Relaxed structures: Cu3PS4

In Cu3PS4, one P atom in 4 was replaced by Al or Fe. All runs used one cell of 32 atoms, in which the atoms and the lattice relaxed.

Al substituting for P in Cu3PS4 (Pmn21), 1 in 4, relaxed in r2SCAN (VASP):
32
Lattice="0 6.3046 6.0802 0 -6.3011 6.0766 7.2365 0.0018 6.0784" pbc="T T T"
S 0 -0.999 2.26
Al 0 1.099 3.035
S 0 -5.192 5.162
S 3.605 0.874 5.33
S 0 1.144 5.27
S 1.898 -2.053 5.356
Cu 1.847 -4.232 6.119
P 3.617 -1.083 6.069
Cu 0 5.3 6.1
Cu 0 -0.926 6.156
Cu 1.83 2.047 6.178
S 3.645 -1.09 8.152
S 3.592 5.213 8.154
S 1.831 -4.156 8.362
S 0 -0.894 8.443
S 5.405 2.146 8.363
S 1.719 2.054 8.451
Cu 3.605 -5.337 9.146
Cu 3.632 0.966 9.148
P 0 1.083 9.145
Cu 5.441 -2.065 9.158
Cu 1.837 -2.043 9.157
Cu 1.796 4.238 9.16
Cu 5.4 4.26 9.159
S 1.936 -2.099 11.43
S 5.338 -2.052 11.434
S 3.631 0.876 11.408
S 5.301 4.204 11.432
P 3.619 -1.081 12.147
Cu 5.389 -4.23 12.197
Cu 5.406 2.049 12.257
S 5.518 2.056 14.53

Al substituting for P in Cu3PS4 (Pmn21), 1 in 4, relaxed in PBEsol (VASP):
32
Lattice="0 6.2644 6.0416 0 -6.2615 6.0386 7.1758 0.0015 6.0401" pbc="T T T"
S 0 -1.01 2.231
Al 0 1.089 3.013
S 0 -5.166 5.158
S 1.859 -2.053 5.318
S 3.57 0.893 5.287
S 0 1.132 5.253
P 3.588 -1.073 6.031
Cu 0 5.26 6.046
Cu 1.834 -4.204 6.073
Cu 0 -0.933 6.113
Cu 1.815 2.041 6.148
S 3.618 -1.082 8.128
S 3.557 5.181 8.129
S 1.832 -4.118 8.301
S 5.344 2.144 8.302
S 0 -0.911 8.377
S 1.727 2.054 8.393
Cu 3.577 -5.306 9.085
Cu 5.394 -2.053 9.109
Cu 1.821 -2.026 9.104
Cu 3.599 0.957 9.087
P 0 1.074 9.087
Cu 1.782 4.21 9.11
Cu 5.355 4.237 9.105
S 3.606 0.895 11.327
S 1.895 -2.101 11.351
S 5.317 -2.052 11.358
S 5.281 4.162 11.352
Cu 5.342 -4.203 12.113
P 3.588 -1.072 12.071
Cu 5.361 2.043 12.188
S 5.448 2.055 14.433

Fe substituting for P in Cu3PS4 (Pmn21), 1 in 4, spin-polarized, relaxed in r2SCAN (VASP):
32
Lattice="0 6.2868 6.0745 0 -6.2713 6.0583 7.2503 0.0078 6.0664" pbc="T T T"
S 0 -0.932 2.25
Fe 0 1.13 3.035
S 0 -5.164 5.159
S 0 1.152 5.234
S 1.896 -2.034 5.346
S 3.608 0.871 5.318
P 3.626 -1.077 6.047
Cu 1.869 -4.195 6.112
Cu 0 -0.895 6.15
Cu 0 5.265 6.095
Cu 1.813 2.026 6.184
S 3.658 -1.09 8.135
S 3.592 5.189 8.143
S 1.836 -4.153 8.342
S 0 -0.88 8.441
S 1.712 2.062 8.445
S 5.414 2.126 8.35
Cu 3.621 -5.296 9.095
Cu 1.86 -2.053 9.131
Cu 5.493 -2.039 9.128
Cu 3.63 0.983 9.103
P 0 1.079 9.147
Cu 1.758 4.24 9.136
Cu 5.39 4.226 9.139
S 1.938 -2.09 11.408
S 5.354 -2.026 11.412
S 3.642 0.879 11.385
S 5.313 4.189 11.416
P 3.625 -1.069 12.113
Cu 5.381 -4.187 12.178
Cu 5.437 2.034 12.25
S 5.538 2.07 14.512

Fe substituting for P in Cu3PS4 (Pmn21), 1 in 4, spin-polarized, relaxed in PBEsol (VASP):
32
Lattice="0 6.2298 6.0403 0 -6.1995 6.0088 7.1723 0.0151 6.0245" pbc="T T T"
S 0 -0.86 2.216
Fe 0 1.129 3.013
S 0 -5.107 5.147
S 0 1.153 5.158
S 1.845 -2.013 5.306
S 3.563 0.897 5.272
P 3.588 -1.059 6.004
Cu 0 5.202 6.04
Cu 1.856 -4.146 6.066
Cu 0 -0.869 6.107
Cu 1.786 2.004 6.152
S 3.624 -1.076 8.103
S 3.548 5.138 8.119
S 1.791 -4.124 8.287
S 5.381 2.091 8.302
S 0 -0.884 8.367
S 1.709 2.077 8.385
Cu 3.592 -5.238 9.024
Cu 3.58 0.977 9.04
Cu 1.839 -2.032 9.067
Cu 5.454 -1.99 9.072
P 0 1.075 9.095
Cu 1.718 4.225 9.087
Cu 5.333 4.183 9.082
S 1.892 -2.075 11.318
S 5.328 -1.998 11.33
S 3.61 0.912 11.296
S 5.281 4.14 11.334
P 3.584 -1.043 12.028
Cu 5.316 -4.131 12.091
Cu 5.386 2.019 12.177
S 5.463 2.092 14.409
